Relaxed structures: HfO2

The crystal structure of HfO2 was changed from P21/c to P42/nmc, Pca21 or fluorite. The composition was held, and the atoms and the lattice relaxed within each structure's symmetry.

HfO2 (Pca21), relaxed in PBE (ABINIT):
{"group": "Pca2_1", "cell": {"a": 5.282, "b": 5.055, "c": 5.088}, "sites": [["Hf", "4a", 0.0324, 0.266, 0.2396], ["O", "4a", 0.135, 0.0668, 0.8836], ["O", "4a", 0.2281, 0.5365, 0.4899]]}
